Relaxed structures: FeCo7

A uniaxial stress strained FeCo7 along [010]. Positive strain is tensile. Indices refer to the conventional cell of the ordered crystal (Cmm2). On the hexagonal axes of the simpler crystal in which Fe and Co aren't told apart, [010] is of the type <0001>. The atoms and the rest of the lattice relaxed, so that the only stress is the imposed one.

FeCo7 (Cmm2), -2% uniaxial strain along [010], spin-polarized, relaxed in PBE (VASP):
{"group": "Cmm2", "cell": {"a": 5.013, "b": 7.968, "c": 4.333}, "sites": [["Co", "2b", 0, 0.5, 0.1668], ["Co", "4c", 0.25, 0.25, 0.3335], ["Co", "4d", 0.2493, 0, 0.6677], ["Co", "4e", 0, 0.2535, 0.8318], ["Fe", "2a", 0, 0, 0.1673]]}

FeCo7 (Cmm2), -1% uniaxial strain along [010], spin-polarized, relaxed in PBE (VASP):
{"group": "Cmm2", "cell": {"a": 5.0, "b": 8.049, "c": 4.323}, "sites": [["Co", "2b", 0, 0.5, 0.1669], ["Co", "4c", 0.25, 0.25, 0.3337], ["Co", "4d", 0.2492, 0, 0.6676], ["Co", "4e", 0, 0.254, 0.8318], ["Fe", "2a", 0, 0, 0.167]]}

FeCo7 (Cmm2), +1% uniaxial strain along [010], spin-polarized, relaxed in PBE (VASP):
{"group": "Cmm2", "cell": {"a": 4.976, "b": 8.211, "c": 4.306}, "sites": [["Co", "2b", 0, 0.5, 0.1669], ["Co", "4c", 0.25, 0.25, 0.3341], ["Co", "4d", 0.2491, 0, 0.6672], ["Co", "4e", 0, 0.2551, 0.8321], ["Fe", "2a", 0, 0, 0.1663]]}

FeCo7 (Cmm2), +2% uniaxial strain along [010], spin-polarized, relaxed in PBE (VASP):
{"group": "Cmm2", "cell": {"a": 4.965, "b": 8.293, "c": 4.298}, "sites": [["Co", "2b", 0, 0.5, 0.1669], ["Co", "4c", 0.25, 0.25, 0.3344], ["Co", "4d", 0.2491, 0, 0.6669], ["Co", "4e", 0, 0.2557, 0.8323], ["Fe", "2a", 0, 0, 0.1658]]}

FeCo7 (Cmm2), +2% uniaxial strain along [010], other dimensions held, spin-polarized, relaxed in PBE (VASP):
{"group": "Cmm2", "cell": {"a": 4.988, "b": 8.293, "c": 4.314}, "sites": [["Co", "2b", 0, 0.5, 0.167], ["Co", "4c", 0.25, 0.25, 0.3343], ["Co", "4d", 0.2491, 0, 0.6671], ["Co", "4e", 0, 0.2557, 0.8321], ["Fe", "2a", 0, 0, 0.1661]]}
